Computed properties of BaCaZn2Al2 (P-3m1)

This crystal was derived from BaCaZn2Sn2 (P-3m1) by replacing Sn by Ge, then replacing Ge by Al.

The geometry is from r2SCAN (our DFT code, 500 eV cutoff) under symmetry constraints. Values from the hybrid HSE06 (our DFT code), PBEsol (our DFT code) and the machine-learned potential PET-OMAD-S follow a separate relaxation.

Computing times, on virtual CPUs of a shared Intel Xeon server
Method | k-points | One run
r2SCAN (our DFT code) | 10×10×4 | 72 s on 1 CPU
PBEsol (our DFT code) | 10×10×4 | 37 s on 1 CPU
LAK (VASP) | 10×10×4 | not given
HSEsol (our DFT code) | 8×8×3 | 78 s on 2 CPUs
HSE06 (our DFT code) | 8×8×3 | 70 s on 2 CPUs
PET-OMAD-S | n/a | 1.2 s on 1 CPU
One run is the wall time to compute the 6-atom cell from scratch, at fixed geometry with those k-points, plus any analysis of its bands, orbitals and charges, which differs between methods.

HSE06 tends to make a metal's bands too wide and its moments too large, so a GGA is often nearer to measurement. The density of states is a broadened average over interpolated bands, and can be 20% or more from the value at the Fermi level itself.

The crystal is trigonal (P-3m1). Its primitive cell in POSCAR format:
BaCaZn2Al2
1.0
4.6461 0 0
-2.3231 4.0236 0
0 0 8.095
Ca Zn Al Ba
1 2 2 1
Direct
0 0 0.5
0.3333 0.6667 0.3131
0.6667 0.3333 0.6869
0.3333 0.6667 0.6912
0.6667 0.3333 0.3088
0 0 0

At 0 K, r2SCAN finds no imaginary vibration at the zone centre.

Property | r2SCAN | HSE06 | PBEsol | PET-OMAD-S
Formation energy (eV/atom) | −0.299 | −0.256 | −0.251 | −0.243
Volume per atom (Å³) | 25.22 | 25.60 | 24.35 | 24.30
Bulk modulus (GPa) | n/a | 42 | 45 | 42
Density of states at E_F (states/eV per atom) | 0.41 | 0.39 | 0.47 | n/a
Shear modulus (GPa) | n/a | 32 | 31 | 27
Debye temperature from elasticity (K) | n/a | 319 | 313 | 290
Highest phonon at Γ (cm⁻¹) | 272 | 264 | 273 | 269

It has no band gap in r2SCAN. It has none in HSEsol or HSE06 either. mBEEF in the program VASP has no result, as its relaxation didn't settle in 14 steps.